Relaxed structures: Ga5NAs2Sb2

In Ga5NAs2Sb2, every Ga atom was replaced by B, Al or In. Each began in the structure of Ga5NAs2Sb2, and the atoms and the lattice relaxed within its symmetry.

Ga5NAs2Sb2 (R3m), unstable to distortion according to a learned potential, relaxed in PBEsol (our DFT code):
{"group": "R3m", "cell": {"a": 3.983, "c": 49.379}, "sites": [["As", "3a", 0, 0, 0.1432], ["As", "3a", 0, 0, 0.9517], ["Ga", "3a", 0, 0, 0.001], ["Ga", "3a", 0, 0, 0.1919], ["Ga", "3a", 0, 0, 0.411], ["Ga", "3a", 0, 0, 0.6015], ["Ga", "3a", 0, 0, 0.7921], ["N", "3a", 0, 0, 0.753], ["Sb", "3a", 0, 0, 0.3567], ["Sb", "3a", 0, 0, 0.5481]]}

Ga5NAs2Sb2 (R3m), unstable to distortion according to a learned potential, relaxed in HSE06 (our DFT code):
{"group": "R3m", "cell": {"a": 4.008, "c": 49.363}, "sites": [["As", "3a", 0, 0, 0.1432], ["As", "3a", 0, 0, 0.9517], ["Ga", "3a", 0, 0, 0.0013], ["Ga", "3a", 0, 0, 0.1922], ["Ga", "3a", 0, 0, 0.4104], ["Ga", "3a", 0, 0, 0.6016], ["Ga", "3a", 0, 0, 0.7922], ["N", "3a", 0, 0, 0.753], ["Sb", "3a", 0, 0, 0.3563], ["Sb", "3a", 0, 0, 0.548]]}

B5NAs2Sb2 (R3m), unstable to distortion according to a learned potential, relaxed in PBEsol (our DFT code):
{"group": "R3m", "cell": {"a": 3.413, "c": 41.323}, "sites": [["As", "3a", 0, 0, 0.0482], ["As", "3a", 0, 0, 0.8567], ["B", "3a", 0, 0, 0.2081], ["B", "3a", 0, 0, 0.3979], ["B", "3a", 0, 0, 0.5902], ["B", "3a", 0, 0, 0.8076], ["B", "3a", 0, 0, 0.9989], ["N", "3a", 0, 0, 0.2453], ["Sb", "3a", 0, 0, 0.4527], ["Sb", "3a", 0, 0, 0.6445]]}

B5NAs2Sb2 (R3m), unstable to distortion according to a learned potential, relaxed in MS1 (VASP):
{"group": "R3m", "cell": {"a": 3.439, "c": 41.538}, "sites": [["As", "3a", 0, 0, 0.1433], ["As", "3a", 0, 0, 0.9518], ["B", "3a", 0, 0, 0.0012], ["B", "3a", 0, 0, 0.1924], ["B", "3a", 0, 0, 0.4096], ["B", "3a", 0, 0, 0.6022], ["B", "3a", 0, 0, 0.7921], ["N", "3a", 0, 0, 0.755], ["Sb", "3a", 0, 0, 0.3554], ["Sb", "3a", 0, 0, 0.5471]]}

B5NAs2Sb2 (R3m), unstable to distortion according to a learned potential, relaxed in HSE06 (our DFT code):
{"group": "R3m", "cell": {"a": 3.415, "c": 41.287}, "sites": [["As", "3a", 0, 0, 0.1434], ["As", "3a", 0, 0, 0.9517], ["B", "3a", 0, 0, 0.0012], ["B", "3a", 0, 0, 0.1928], ["B", "3a", 0, 0, 0.4095], ["B", "3a", 0, 0, 0.602], ["B", "3a", 0, 0, 0.7921], ["N", "3a", 0, 0, 0.7548], ["Sb", "3a", 0, 0, 0.3552], ["Sb", "3a", 0, 0, 0.5471]]}

Al5NAs2Sb2 (R3m), unstable to distortion according to a learned potential, relaxed in PBEsol (our DFT code):
{"group": "R3m", "cell": {"a": 3.971, "c": 49.519}, "sites": [["Al", "3a", 0, 0, 0.2092], ["Al", "3a", 0, 0, 0.3984], ["Al", "3a", 0, 0, 0.5885], ["Al", "3a", 0, 0, 0.8086], ["Al", "3a", 0, 0, 0.9986], ["As", "3a", 0, 0, 0.0481], ["As", "3a", 0, 0, 0.8577], ["N", "3a", 0, 0, 0.247], ["Sb", "3a", 0, 0, 0.4518], ["Sb", "3a", 0, 0, 0.6422]]}

Al5NAs2Sb2 (R3m), unstable to distortion according to a learned potential, relaxed in MS1 (VASP):
{"group": "R3m", "cell": {"a": 4.016, "c": 49.517}, "sites": [["Al", "3a", 0, 0, 0.2089], ["Al", "3a", 0, 0, 0.3982], ["Al", "3a", 0, 0, 0.5888], ["Al", "3a", 0, 0, 0.8084], ["Al", "3a", 0, 0, 0.9984], ["As", "3a", 0, 0, 0.0482], ["As", "3a", 0, 0, 0.8577], ["N", "3a", 0, 0, 0.2467], ["Sb", "3a", 0, 0, 0.4521], ["Sb", "3a", 0, 0, 0.6426]]}

Al5NAs2Sb2 (R3m), unstable to distortion according to a learned potential, relaxed in HSE06 (our DFT code):
{"group": "R3m", "cell": {"a": 3.993, "c": 49.232}, "sites": [["Al", "3a", 0, 0, 0.0017], ["Al", "3a", 0, 0, 0.1918], ["Al", "3a", 0, 0, 0.4109], ["Al", "3a", 0, 0, 0.6018], ["Al", "3a", 0, 0, 0.7911], ["As", "3a", 0, 0, 0.1423], ["As", "3a", 0, 0, 0.9519], ["N", "3a", 0, 0, 0.7532], ["Sb", "3a", 0, 0, 0.3574], ["Sb", "3a", 0, 0, 0.548]]}

In5NAs2Sb2 (R3m), unstable to distortion according to a learned potential, relaxed in PBEsol (our DFT code):
{"group": "R3m", "cell": {"a": 4.26, "c": 53.261}, "sites": [["As", "3a", 0, 0, 0.1435], ["As", "3a", 0, 0, 0.9517], ["In", "3a", 0, 0, 0.0009], ["In", "3a", 0, 0, 0.1922], ["In", "3a", 0, 0, 0.4106], ["In", "3a", 0, 0, 0.6012], ["In", "3a", 0, 0, 0.7925], ["N", "3a", 0, 0, 0.7521], ["Sb", "3a", 0, 0, 0.3568], ["Sb", "3a", 0, 0, 0.5485]]}

In5NAs2Sb2 (R3m), unstable to distortion according to a learned potential, relaxed in MS1 (VASP):
{"group": "R3m", "cell": {"a": 4.294, "c": 53.398}, "sites": [["As", "3a", 0, 0, 0.0483], ["As", "3a", 0, 0, 0.8563], ["In", "3a", 0, 0, 0.2075], ["In", "3a", 0, 0, 0.3986], ["In", "3a", 0, 0, 0.59], ["In", "3a", 0, 0, 0.8073], ["In", "3a", 0, 0, 0.9989], ["N", "3a", 0, 0, 0.2481], ["Sb", "3a", 0, 0, 0.4515], ["Sb", "3a", 0, 0, 0.6436]]}

In5NAs2Sb2 (R3m), unstable to distortion according to a learned potential, relaxed in HSE06 (our DFT code):
{"group": "R3m", "cell": {"a": 4.287, "c": 53.215}, "sites": [["As", "3a", 0, 0, 0.0483], ["As", "3a", 0, 0, 0.8565], ["In", "3a", 0, 0, 0.2074], ["In", "3a", 0, 0, 0.3987], ["In", "3a", 0, 0, 0.5899], ["In", "3a", 0, 0, 0.8075], ["In", "3a", 0, 0, 0.9989], ["N", "3a", 0, 0, 0.2477], ["Sb", "3a", 0, 0, 0.4517], ["Sb", "3a", 0, 0, 0.6435]]}

Al5NAs2Sb2 (R3m), held on the lattice of Ga5NAs2Sb2, relaxed in r2SCAN (our DFT code):
{"group": "R3m", "cell": {"a": 4.005, "c": 49.276}, "sites": [["Al", "3a", 0, 0, 0.0016], ["Al", "3a", 0, 0, 0.1918], ["Al", "3a", 0, 0, 0.4109], ["Al", "3a", 0, 0, 0.6018], ["Al", "3a", 0, 0, 0.7912], ["As", "3a", 0, 0, 0.1424], ["As", "3a", 0, 0, 0.9518], ["N", "3a", 0, 0, 0.7533], ["Sb", "3a", 0, 0, 0.3573], ["Sb", "3a", 0, 0, 0.548]]}

Al5NAs2Sb2 (R3m), held on the lattice of Ga5NAs2Sb2, relaxed in PBEsol (our DFT code):
{"group": "R3m", "cell": {"a": 3.983, "c": 49.38}, "sites": [["Al", "3a", 0, 0, 0.2091], ["Al", "3a", 0, 0, 0.3983], ["Al", "3a", 0, 0, 0.5885], ["Al", "3a", 0, 0, 0.8086], ["Al", "3a", 0, 0, 0.9985], ["As", "3a", 0, 0, 0.0482], ["As", "3a", 0, 0, 0.8577], ["N", "3a", 0, 0, 0.247], ["Sb", "3a", 0, 0, 0.4518], ["Sb", "3a", 0, 0, 0.6423]]}

Al5NAs2Sb2 (R3m), held on the lattice of Ga5NAs2Sb2, relaxed in MS1 (VASP):
{"group": "R3m", "cell": {"a": 4.017, "c": 49.5}, "sites": [["Al", "3a", 0, 0, 0.0016], ["Al", "3a", 0, 0, 0.1916], ["Al", "3a", 0, 0, 0.4112], ["Al", "3a", 0, 0, 0.6018], ["Al", "3a", 0, 0, 0.7911], ["As", "3a", 0, 0, 0.1423], ["As", "3a", 0, 0, 0.9518], ["N", "3a", 0, 0, 0.7533], ["Sb", "3a", 0, 0, 0.3574], ["Sb", "3a", 0, 0, 0.5479]]}

Al5NAs2Sb2 (R3m), held on the lattice of Ga5NAs2Sb2, relaxed in HSE06 (our DFT code):
{"group": "R3m", "cell": {"a": 4.008, "c": 49.364}, "sites": [["Al", "3a", 0, 0, 0.0018], ["Al", "3a", 0, 0, 0.1918], ["Al", "3a", 0, 0, 0.4108], ["Al", "3a", 0, 0, 0.6018], ["Al", "3a", 0, 0, 0.7911], ["As", "3a", 0, 0, 0.1423], ["As", "3a", 0, 0, 0.9519], ["N", "3a", 0, 0, 0.7533], ["Sb", "3a", 0, 0, 0.3573], ["Sb", "3a", 0, 0, 0.5479]]}
